Computed properties of SnGePb14 (Amm2)

This crystal was built from GeSi7 (I-42m; itself made from Si by substitution) by replacing 50% of the Ge by Sn in an ordered pattern, then replacing Si by Pb.

Method
Structure relaxed by PBE in the program VASP. Also run on that structure: r2SCAN (VASP).

Computing times, on virtual CPUs of a shared server
Method | k-points | One run
PBE (VASP) | 3×4×4 | 3.1 min on 16 CPUs
r2SCAN (VASP) | 3×4×4 | 4.5 min on 4 CPUs
One run is the wall time to compute the 16-atom cell from scratch, at fixed geometry with those k-points, plus any analysis of its bands, orbitals and charges, which differs between methods.

A machine-learned potential finds that this structure, once disturbed, distorts and gains at least 237 meV per atom. The density of states is a broadened average over interpolated bands, and can be 20% or more from the value at the Fermi level itself.

Properties
Property | Method and value
Formation energy (eV/atom) | PBE gives 0.240
Volume per atom (Å³) | PBE gives 42.01
Density of states within 0.4 eV of E_F (states/eV per atom) | PBE gives 0.33, r2SCAN gives 0.28

It has no band gap in PBE, and the states at the Fermi level are mainly Pb p. The machine-learned potential SevenNet-0 has no result, as its cell changes shape by over a third as it relaxes.

Stability
In PBE it is unstable against its elements.

Structure
The crystal is orthorhombic (Amm2). Its primitive cell in fractional coordinates:
a, b, c = 9.857, 8.497, 8.497 Å; α, β, γ = 70.83°, 90°, 90°
Pb 0 0.6299 0.1188
Pb 0.5 0.1495 0.6172
Pb 0 0.5 0.5
Pb 0.5 0.999 0.999
Pb 0 0.1188 0.6299
Pb 0.5 0.6172 0.1495
Pb 0.2542 0.5009 0.9994
Pb 0.7458 0.9994 0.5009
Pb 0.2457 0.1233 0.1233
Pb 0.7343 0.6187 0.6187
Pb 0.2542 0.9994 0.5009
Pb 0.7458 0.5009 0.9994
Pb 0.2657 0.6187 0.6187
Pb 0.7543 0.1233 0.1233
Sn 0 0.9996 0.9996
Ge 0.5 0.5014 0.5014